CuAsF5 (C2/c)

The starting structure is a calculated one from the Alexandria database (agm005798075).

VASP relaxed the cell in HSE06+D3, with PBE PAW potentials (F, Cu, As), a 520 eV cutoff, Gaussian smearing of 0.02 eV, 25% exact exchange screened at 0.2 1/Å, Pulay mixing, and energies, forces and stresses corrected to twice the k-points along each axis by r2SCAN's change. A copy was also relaxed with r2SCAN+D3(BJ) (our DFT code) and the machine-learned potential SevenNet-0+D3(BJ).

Computing times, on virtual CPUs of a shared AMD EPYC server
Method | k-points | One run
HSE06+D3 (VASP) | 3×3×2 | not given
r2SCAN+D3(BJ) (our DFT code) | 5×5×4 | 99 s on 1 CPU
r2SCAN+D4 (our DFT code) | 5×5×4 | 60 s on 1 CPU
HSEsol (VASP) | 3×3×2 | not given
SevenNet-0+D3(BJ) | n/a | under 1 s on 1 CPU
One run is the wall time to compute the 14-atom cell from scratch, at fixed geometry with those k-points, plus any analysis of its bands, orbitals and charges, which differs between methods. Semilocal runs correct the energies, forces and stresses of HSE06+D3 (VASP) for a coarse k-mesh, and a single run's time leaves them out.

HSE06+D3 (VASP): In tests on layered crystals, this functional mostly had a layer's own lattice within 1%, but put the layers 2 to 3% too far apart. The HSE06+D3 k-mesh is coarse, which can put its gap about 0.05 eV off. Bulk CuAsF5 was computed with parallel spins. At its relaxed geometry under rVV10, the lower of two antiparallel starts ends about 30 meV per magnetic atom lower, so the moment, gap and stability given are not the ground state's.

Monoclinic, C2/c (No. 15), with a = 7.063 Å, b = 7.879 Å, c = 7.248 Å, β = 103.3°
F 4e (0, 0.066, 1/4), 8f (0.101, 0.713, 0.128), 8f (0.267, 0.075, 0.039)
Cu 4a (0, 0, 0)
As 4e (0, 0.558, 1/4)

Property | Method and value
Band gap (eV) | HSE06+D3 gives 4.06, r2SCAN+D3(BJ) gives 1.51
Formation energy (eV/atom) | r2SCAN+D3(BJ) gives −2.006, SevenNet-0+D3(BJ) gives −1.755
Spin moment per atom (μB) | HSE06+D3 gives 0.14, r2SCAN+D3(BJ) gives 0.14
Volume per atom (Å³) | HSE06+D3 gives 14.02, r2SCAN+D3(BJ) gives 13.19, SevenNet-0+D3(BJ) gives 13.59

Local-orbital LDA in the program CP2K disagrees on the band gap, giving 0.00 eV. HLE16 in the program VASP disagrees on the band gap, giving 0.00 eV. PBEsol+DMFT in the program w2dynamics has no result, as its Monte Carlo chains kept copper's hole in too low an orbital.

At 0 K, rVV10 in our DFT code finds no imaginary vibration at the zone centre.